Relaxed structures: Sc2VPt9

One point defect at a time was put into Sc2VPt9: Pt-on-Sc antisite; Pt vacancy (site 2 of 4); C interstitial. The perfect cell has 24 atoms. Its lattice was held, and the atoms relaxed.

Sc2VPt9 (P4/mmm), spin-polarized, relaxed in PBEsol (VASP):
{"group": "P4/mmm", "cell": {"a": 3.92, "c": 11.797}, "sites": [["Pt", "1c", 0.5, 0.5, 0], ["Pt", "2e", 0, 0.5, 0.5], ["Pt", "2h", 0.5, 0.5, 0.3297], ["Pt", "4i", 0, 0.5, 0.1586], ["Sc", "2g", 0, 0, 0.3338], ["V", "1a", 0, 0, 0]]}

A neutral Pt-on-Sc antisite in Sc2VPt9 (P4/mmm), 24-atom cell, spin-polarized, relaxed in PBEsol (VASP):
{"group": "I4mm", "cell": {"a": 5.544, "c": 23.594}, "sites": [["Pt", "2a", 0, 0, 0.1635], ["Pt", "4b", 0, 0.5, 0.1651], ["Pt", "4b", 0, 0.5, 0.3353], ["Pt", "4b", 0, 0.5, 0.4999], ["Pt", "8c", 0.2489, 0.2489, 0.579], ["Pt", "8c", 0.2493, 0.2493, 0.2501], ["Pt", "8c", 0.2499, 0.2499, 0.9207], ["Sc", "2a", 0, 0, 0.3335], ["Sc", "2a", 0, 0, 0.6674], ["Sc", "2a", 0, 0, 0.8322], ["V", "2a", 0, 0, 0.5047], ["V", "2a", 0, 0, 0.9991]]}

A neutral Pt vacancy (site 2 of 4) in Sc2VPt9 (P4/mmm), 24-atom cell, spin-polarized, relaxed in PBEsol (VASP):
{"group": "Fmmm", "cell": {"a": 7.84, "b": 7.84, "c": 23.594}, "sites": [["Pt", "4b", 0, 0, 0.5], ["Pt", "8c", 0, 0.25, 0.25], ["Pt", "8e", 0.25, 0.25, 0], ["Pt", "8i", 0, 0, 0.1696], ["Pt", "8i", 0, 0, 0.3286], ["Pt", "16j", 0.25, 0.25, 0.1697], ["Pt", "16m", 0, 0.2446, 0.4158], ["Sc", "16n", 0.2386, 0, 0.0806], ["V", "8d", 0.25, 0, 0.25]]}

A neutral C interstitial in Sc2VPt9 (P4/mmm), 24-atom cell, spin-polarized, relaxed in PBEsol (VASP):
{"group": "Fmmm", "cell": {"a": 7.84, "b": 7.84, "c": 23.594}, "sites": [["C", "4a", 0, 0, 0], ["Pt", "8f", 0.25, 0.25, 0.25], ["Pt", "8g", 0.2387, 0, 0.5], ["Pt", "8i", 0, 0, 0.0863], ["Pt", "8i", 0, 0, 0.2498], ["Pt", "8i", 0, 0, 0.4193], ["Pt", "16j", 0.25, 0.25, 0.0813], ["Pt", "16n", 0.2493, 0, 0.3338], ["Sc", "16m", 0, 0.2475, 0.3317], ["V", "8h", 0, 0.2414, 0.5]]}
